Relaxed structures: ScCu2InO4

Biaxial strain was applied to ScCu2InO4 in the (010) plane. Positive strain is tensile. Indices refer to the conventional cell of the ordered crystal (C2/m). On the hexagonal axes of the simpler crystal in which Sc and In aren't told apart, (010) is of the type {11-20}. The atoms and the rest of the lattice relaxed, so that the only stress is the imposed one.

ScCu2InO4 (C2/m), relaxed in PBEsol+U (SIESTA):
{"group": "C2/m", "cell": {"a": 11.7, "b": 3.258, "c": 5.674, "beta": 99.72}, "sites": [["Cu", "4i", 0.2486, 0, 0.2375], ["In", "2c", 0, 0, 0.5], ["O", "4i", 0.0893, 0, 0.186], ["O", "4i", 0.0916, 0.5, 0.7074], ["Sc", "2b", 0, 0.5, 0]]}

ScCu2InO4 (C2/m), +1% biaxial strain in the (010) plane, relaxed in r2SCAN (VASP):
{"group": "C2/m", "cell": {"a": 11.774, "b": 3.238, "c": 5.735, "beta": 99.5}, "sites": [["Cu", "4i", 0.2487, 0, 0.2384], ["In", "2c", 0, 0, 0.5], ["O", "4i", 0.0901, 0, 0.1897], ["O", "4i", 0.0921, 0.5, 0.7045], ["Sc", "2b", 0, 0.5, 0]]}

ScCu2InO4 (C2/m), +1% biaxial strain in the (010) plane, relaxed in PBEsol (VASP):
{"group": "C2/m", "cell": {"a": 11.708, "b": 3.227, "c": 5.727, "beta": 99.56}, "sites": [["Cu", "4i", 0.2487, 0, 0.2324], ["In", "2c", 0, 0, 0.5], ["O", "4i", 0.0903, 0, 0.1883], ["O", "4i", 0.0922, 0.5, 0.7059], ["Sc", "2b", 0, 0.5, 0]]}

ScCu2InO4 (C2/m), +1% biaxial strain in the (010) plane, relaxed in PBEsol+U (SIESTA):
{"group": "C2/m", "cell": {"a": 11.817, "b": 3.23, "c": 5.731, "beta": 99.7}, "sites": [["Cu", "4i", 0.2486, 0, 0.2365], ["In", "2c", 0, 0, 0.5], ["O", "4i", 0.0896, 0, 0.1867], ["O", "4i", 0.092, 0.5, 0.7086], ["Sc", "2b", 0, 0.5, 0]]}

ScCu2InO4 (C2/m), +2% biaxial strain in the (010) plane, relaxed in r2SCAN (VASP):
{"group": "C2/m", "cell": {"a": 11.891, "b": 3.212, "c": 5.791, "beta": 99.5}, "sites": [["Cu", "4i", 0.2487, 0, 0.2384], ["In", "2c", 0, 0, 0.5], ["O", "4i", 0.0905, 0, 0.1901], ["O", "4i", 0.0924, 0.5, 0.7053], ["Sc", "2b", 0, 0.5, 0]]}

ScCu2InO4 (C2/m), +2% biaxial strain in the (010) plane, relaxed in PBEsol (VASP):
{"group": "C2/m", "cell": {"a": 11.824, "b": 3.2, "c": 5.783, "beta": 99.56}, "sites": [["Cu", "4i", 0.2487, 0, 0.233], ["In", "2c", 0, 0, 0.5], ["O", "4i", 0.0907, 0, 0.1887], ["O", "4i", 0.0926, 0.5, 0.7069], ["Sc", "2b", 0, 0.5, 0]]}

ScCu2InO4 (C2/m), +2% biaxial strain in the (010) plane, relaxed in PBEsol+U (SIESTA):
{"group": "C2/m", "cell": {"a": 11.934, "b": 3.205, "c": 5.788, "beta": 99.7}, "sites": [["Cu", "4i", 0.2486, 0, 0.2356], ["In", "2c", 0, 0, 0.5], ["O", "4i", 0.09, 0, 0.187], ["O", "4i", 0.0922, 0.5, 0.7095], ["Sc", "2b", 0, 0.5, 0]]}

ScCu2InO4 (C2/m), +3% biaxial strain in the (010) plane, relaxed in r2SCAN (VASP):
{"group": "C2/m", "cell": {"a": 12.008, "b": 3.189, "c": 5.848, "beta": 99.5}, "sites": [["Cu", "4i", 0.2487, 0, 0.2391], ["In", "2c", 0, 0, 0.5], ["O", "4i", 0.0908, 0, 0.1901], ["O", "4i", 0.0926, 0.5, 0.7057], ["Sc", "2b", 0, 0.5, 0]]}

ScCu2InO4 (C2/m), +3% biaxial strain in the (010) plane, relaxed in PBEsol (VASP):
{"group": "C2/m", "cell": {"a": 11.94, "b": 3.175, "c": 5.84, "beta": 99.56}, "sites": [["Cu", "4i", 0.2487, 0, 0.2328], ["In", "2c", 0, 0, 0.5], ["O", "4i", 0.0911, 0, 0.1887], ["O", "4i", 0.0929, 0.5, 0.7075], ["Sc", "2b", 0, 0.5, 0]]}

ScCu2InO4 (C2/m), +3% biaxial strain in the (010) plane, relaxed in PBEsol+U (SIESTA):
{"group": "C2/m", "cell": {"a": 12.051, "b": 3.181, "c": 5.844, "beta": 99.7}, "sites": [["Cu", "4i", 0.2487, 0, 0.2339], ["In", "2c", 0, 0, 0.5], ["O", "4i", 0.0904, 0, 0.187], ["O", "4i", 0.0924, 0.5, 0.7102], ["Sc", "2b", 0, 0.5, 0]]}

ScCu2InO4 (C2/m), +3% biaxial strain in the (010) plane, other dimensions held, relaxed in r2SCAN (VASP):
{"group": "C2/m", "cell": {"a": 12.008, "b": 3.267, "c": 5.848, "beta": 99.5}, "sites": [["Cu", "4i", 0.2488, 0, 0.2382], ["In", "2c", 0, 0, 0.5], ["O", "4i", 0.0903, 0, 0.1888], ["O", "4i", 0.0919, 0.5, 0.7042], ["Sc", "2b", 0, 0.5, 0]]}

ScCu2InO4 (C2/m), +3% biaxial strain in the (010) plane, other dimensions held, relaxed in PBEsol (VASP):
{"group": "C2/m", "cell": {"a": 11.94, "b": 3.256, "c": 5.84, "beta": 99.56}, "sites": [["Cu", "4i", 0.2488, 0, 0.2335], ["In", "2c", 0, 0, 0.5], ["O", "4i", 0.0906, 0, 0.1872], ["O", "4i", 0.0921, 0.5, 0.7059], ["Sc", "2b", 0, 0.5, 0]]}

ScCu2InO4 (C2/m), +3% biaxial strain in the (010) plane, other dimensions held, relaxed in PBEsol+U (SIESTA):
{"group": "C2/m", "cell": {"a": 12.051, "b": 3.258, "c": 5.844, "beta": 99.7}, "sites": [["Cu", "4i", 0.2488, 0, 0.2348], ["In", "2c", 0, 0, 0.5], ["O", "4i", 0.0898, 0, 0.1855], ["O", "4i", 0.0916, 0.5, 0.7084], ["Sc", "2b", 0, 0.5, 0]]}
